Relaxed structures: Ti2ZnAl

One point defect at a time was put into Ti2ZnAl: Al vacancy; Ti-on-Al antisite; C interstitial. The perfect cell has 32 atoms. Its lattice was held, and the atoms relaxed.

Ti2ZnAl (P4/mmm), relaxed in r2SCAN+D3(BJ):
{"group": "P4/mmm", "cell": {"a": 2.791, "c": 7.84}, "sites": [["Al", "1d", 0.5, 0.5, 0.5], ["Ti", "2g", 0, 0, 0.2463], ["Zn", "1c", 0.5, 0.5, 0]]}

A neutral Al vacancy in Ti2ZnAl (P4/mmm), 32-atom cell, relaxed in r2SCAN:
{"group": "I4/mmm", "cell": {"a": 7.956, "c": 15.759}, "sites": [["Al", "2b", 0, 0, 0.5], ["Al", "4c", 0, 0.5, 0], ["Al", "8h", 0.2498, 0.2498, 0], ["Ti", "16n", 0, 0.2503, 0.1258], ["Ti", "16n", 0, 0.2504, 0.3727], ["Zn", "4d", 0, 0.5, 0.25], ["Zn", "4e", 0, 0, 0.2463], ["Zn", "8f", 0.25, 0.25, 0.25]]}

A neutral Al vacancy in Ti2ZnAl (P4/mmm), 32-atom cell, relaxed in PBEsol:
{"group": "I4/mmm", "cell": {"a": 7.89, "c": 15.696}, "sites": [["Al", "2b", 0, 0, 0.5], ["Al", "4c", 0, 0.5, 0], ["Al", "8h", 0.2488, 0.2488, 0], ["Ti", "16n", 0, 0.2498, 0.1261], ["Ti", "16n", 0, 0.2504, 0.3726], ["Zn", "4d", 0, 0.5, 0.25], ["Zn", "4e", 0, 0, 0.247], ["Zn", "8f", 0.25, 0.25, 0.25]]}

A neutral Al vacancy in Ti2ZnAl (P4/mmm), 32-atom cell, relaxed in r2SCAN+D3(BJ):
{"group": "I4/mmm", "cell": {"a": 7.893, "c": 15.679}, "sites": [["Al", "2b", 0, 0, 0.5], ["Al", "4c", 0, 0.5, 0], ["Al", "8h", 0.2497, 0.2497, 0], ["Ti", "16n", 0, 0.2498, 0.1256], ["Ti", "16n", 0, 0.2505, 0.3727], ["Zn", "4d", 0, 0.5, 0.25], ["Zn", "4e", 0, 0, 0.2466], ["Zn", "8f", 0.25, 0.25, 0.25]]}

A neutral Ti-on-Al antisite in Ti2ZnAl (P4/mmm), 32-atom cell, relaxed in r2SCAN:
{"group": "I4/mmm", "cell": {"a": 7.956, "c": 15.759}, "sites": [["Al", "2b", 0, 0, 0.5], ["Al", "4c", 0, 0.5, 0], ["Al", "8h", 0.2491, 0.2491, 0.5], ["Ti", "2a", 0, 0, 0], ["Ti", "16n", 0, 0.248, 0.3713], ["Ti", "16n", 0, 0.2515, 0.1251], ["Zn", "4d", 0, 0.5, 0.25], ["Zn", "4e", 0, 0, 0.2479], ["Zn", "8f", 0.25, 0.25, 0.25]]}

A neutral Ti-on-Al antisite in Ti2ZnAl (P4/mmm), 32-atom cell, relaxed in PBEsol:
{"group": "I4/mmm", "cell": {"a": 7.89, "c": 15.696}, "sites": [["Al", "2b", 0, 0, 0.5], ["Al", "4c", 0, 0.5, 0], ["Al", "8h", 0.249, 0.249, 0.5], ["Ti", "2a", 0, 0, 0], ["Ti", "16n", 0, 0.2483, 0.3713], ["Ti", "16n", 0, 0.251, 0.1252], ["Zn", "4d", 0, 0.5, 0.25], ["Zn", "4e", 0, 0, 0.2482], ["Zn", "8f", 0.25, 0.25, 0.25]]}

A neutral Ti-on-Al antisite in Ti2ZnAl (P4/mmm), 32-atom cell, relaxed in r2SCAN+D3(BJ):
{"group": "I4/mmm", "cell": {"a": 7.893, "c": 15.679}, "sites": [["Al", "2b", 0, 0, 0.5], ["Al", "4c", 0, 0.5, 0], ["Al", "8h", 0.2488, 0.2488, 0.5], ["Ti", "2a", 0, 0, 0], ["Ti", "16n", 0, 0.2481, 0.3713], ["Ti", "16n", 0, 0.2515, 0.1251], ["Zn", "4d", 0, 0.5, 0.25], ["Zn", "4e", 0, 0, 0.2478], ["Zn", "8f", 0.25, 0.25, 0.25]]}

A neutral C interstitial in Ti2ZnAl (P4/mmm), 32-atom cell, relaxed in r2SCAN:
{"group": "I4mm", "cell": {"a": 7.956, "c": 15.759}, "sites": [["Al", "2a", 0, 0, 0.4927], ["Al", "2a", 0, 0, 0.9948], ["Al", "4b", 0, 0.5, 0.4952], ["Al", "8c", 0.2488, 0.2488, 0.9952], ["C", "2a", 0, 0, 0.6205], ["Ti", "8d", 0, 0.2458, 0.1225], ["Ti", "8d", 0, 0.2503, 0.37], ["Ti", "8d", 0, 0.2507, 0.8693], ["Ti", "8d", 0, 0.2579, 0.6239], ["Zn", "2a", 0, 0, 0.2472], ["Zn", "2a", 0, 0, 0.7504], ["Zn", "4b", 0, 0.5, 0.2472], ["Zn", "8c", 0.2487, 0.2487, 0.2464]]}

A neutral C interstitial in Ti2ZnAl (P4/mmm), 32-atom cell, relaxed in PBEsol:
{"group": "I4mm", "cell": {"a": 7.89, "c": 15.696}, "sites": [["Al", "2a", 0, 0, 0.4925], ["Al", "2a", 0, 0, 0.9948], ["Al", "4b", 0, 0.5, 0.4952], ["Al", "8c", 0.2489, 0.2489, 0.9953], ["C", "2a", 0, 0, 0.6206], ["Ti", "8d", 0, 0.2456, 0.1229], ["Ti", "8d", 0, 0.2505, 0.3698], ["Ti", "8d", 0, 0.2505, 0.869], ["Ti", "8d", 0, 0.2588, 0.624], ["Zn", "2a", 0, 0, 0.2473], ["Zn", "2a", 0, 0, 0.7501], ["Zn", "4b", 0, 0.5, 0.2472], ["Zn", "8c", 0.2488, 0.2488, 0.2464]]}

A neutral C interstitial in Ti2ZnAl (P4/mmm), 32-atom cell, relaxed in r2SCAN+D3(BJ):
{"group": "I4mm", "cell": {"a": 7.893, "c": 15.679}, "sites": [["Al", "2a", 0, 0, 0.4927], ["Al", "2a", 0, 0, 0.9948], ["Al", "4b", 0, 0.5, 0.4951], ["Al", "8c", 0.2488, 0.2488, 0.9953], ["C", "2a", 0, 0, 0.6204], ["Ti", "8d", 0, 0.2458, 0.1225], ["Ti", "8d", 0, 0.2503, 0.37], ["Ti", "8d", 0, 0.2506, 0.8693], ["Ti", "8d", 0, 0.2587, 0.6239], ["Zn", "2a", 0, 0, 0.2473], ["Zn", "2a", 0, 0, 0.7503], ["Zn", "4b", 0, 0.5, 0.2473], ["Zn", "8c", 0.2487, 0.2487, 0.2464]]}
